VNi4Si5 (P3m1)

This crystal was built from VPt4Si5 (P3m1; itself made from Pt2Si3 by substitution) by replacing Pt by Ni.

We optimised the atoms and lattice with plane-wave r2SCAN in our DFT code, keeping the symmetry. For comparison we relaxed it with the hybrid HSE06 (our DFT code), PBEsol (our DFT code) and the machine-learned potential MACE-MPA-0.

Computing times, on virtual CPUs of a shared AMD EPYC server
Method | k-points | One run
r2SCAN (our DFT code) | 10×10×3 | 67 s on 1 CPU
r2SCAN (VASP) | 10×10×3 | not given
PBEsol (our DFT code) | 10×10×3 | 36 s on 1 CPU
r2SCAN (our DFT code, second run) | 10×10×3 | 2.8 min on 1 CPU
HSE12s+SOC (our DFT code) | 10×10×3 | 8.3 min on 16 CPUs
HSE06 (our DFT code) | 10×10×3 | 76 s on 6 CPUs
MACE-MPA-0 | n/a | under 1 s on 1 CPU
One run is the wall time to compute the 10-atom cell from scratch, at fixed geometry with those k-points, plus any analysis of its bands, orbitals and charges, which differs between methods.

The properties listed below are for a state with no moment on Ni. HSE06 tends to make a metal's bands too wide and its moments too large, so a GGA is often nearer to measurement. The density of states is a broadened average over interpolated bands, and can be 20% or more from the value at the Fermi level itself.

Trigonal, P3m1 (No. 156), with a = 3.695 Å, c = 10.999 Å
Si 1c (2/3, 1/3, 0.0655), 1c (2/3, 1/3, 0.4320), 1b (1/3, 2/3, 0.9362), 1a (0, 0, 0.2522), 1a (0, 0, 0.7384)
V 1b (1/3, 2/3, 0.5749)
Ni 1b (1/3, 2/3, 0.3591), 1c (2/3, 1/3, 0.8557), 1c (2/3, 1/3, 0.6437), 1b (1/3, 2/3, 0.1423)

Property | Method and value
Formation energy (eV/atom) | r2SCAN gives −0.323, HSE06 gives −0.321, PBEsol gives −0.402, MACE-MPA-0 gives −0.327
Volume per atom (Å³) | r2SCAN gives 13.00, HSE06 gives 12.91, PBEsol gives 12.91, MACE-MPA-0 gives 13.30
Bulk modulus (GPa) | MACE-MPA-0 gives 156
Density of states at E_F (states/eV per atom) | r2SCAN gives 0.42, HSE06 gives 0.33, PBEsol gives 0.46

It has no band gap in r2SCAN, and the states at the Fermi level are mainly Ni d and V d. It has none in HSE12s+SOC or HSE06 either.

At 0 K, MACE-MPA-0 finds no imaginary vibration in a supercell of 40 atoms.